Sn3Zn3Se5Te (P4mm)

This crystal was built from Sn3Ge3Se5Te (P4mm; itself made from GeSe by substitution) by replacing Ge by Zn.

Method
r2SCAN: meta-GGA DFT (VASP), gave the structure
HSE06: hybrid DFT (VASP), at the r2SCAN geometry
PBEsol: plane-wave DFT (VASP), relaxed for itself
PET-OMAD-S: machine-learned potential, relaxed for itself

Computing times, on virtual CPUs of a shared Intel Xeon server
Method | k-points | One run
r2SCAN (VASP) | 8×8×2 | not given
r2SCAN (GPAW) | 8×8×2 | 7.9 min on 8 CPUs
PBEsol (VASP) | 8×8×2 | not given
HSE06 (VASP) | 8×8×2 | not given
PET-OMAD-S | n/a | under 1 s on 1 CPU
One run is the wall time to compute the 12-atom cell from scratch, at fixed geometry with those k-points, plus any analysis of its bands, orbitals and charges, which differs between methods. HSE06 (VASP) takes its exact exchange from every second k-point along each axis.

A machine-learned potential finds that this structure, once disturbed, distorts and gains at least 80 meV per atom. HSE06 tends to make a metal's bands too wide and its moments too large, so a GGA is often nearer to measurement. The density of states is a broadened average over interpolated bands, and can be 20% or more from the value at the Fermi level itself.

Structure
data_Sn3Zn3Se5Te
_symmetry_space_group_name_H-M 'P4mm'
_symmetry_Int_Tables_number 99
_cell_length_a 4.107
_cell_length_b 4.107
_cell_length_c 17.338
_cell_angle_alpha 90
_cell_angle_beta 90
_cell_angle_gamma 90
loop_
_atom_site_label
_atom_site_fract_x
_atom_site_fract_y
_atom_site_fract_z
Zn1 0.5 0.5 0.2005
Zn2 0 0 0.3432
Zn3 0.5 0.5 0.491
Se1 0.5 0.5 0.3461
Se2 0 0 0.4864
Se3 0.5 0.5 0.6394
Se4 0 0 0.8283
Se5 0.5 0.5 0.997
Sn1 0 0 0.0028
Sn2 0 0 0.6476
Sn3 0.5 0.5 0.8337
Te1 0 0 0.1841

Properties
Formation energy (eV/atom): r2SCAN gives −0.381, PBEsol gives −0.344, PET-OMAD-S gives −0.348
Volume per atom (Å³): r2SCAN gives 24.37, PBEsol gives 23.41, PET-OMAD-S gives 23.32
Density of states within 0.4 eV of E_F (states/eV per atom): r2SCAN gives 0.18, HSE06 gives 0.13, PBEsol gives 0.22

It has no band gap in r2SCAN, and the states at the Fermi level are mainly Se p and Sn s. It has none in HSE06 either.

Stability
At 0 K, PET-OMAD-S finds it unstable, with imaginary vibration at the zone centre (down to 108i cm⁻¹).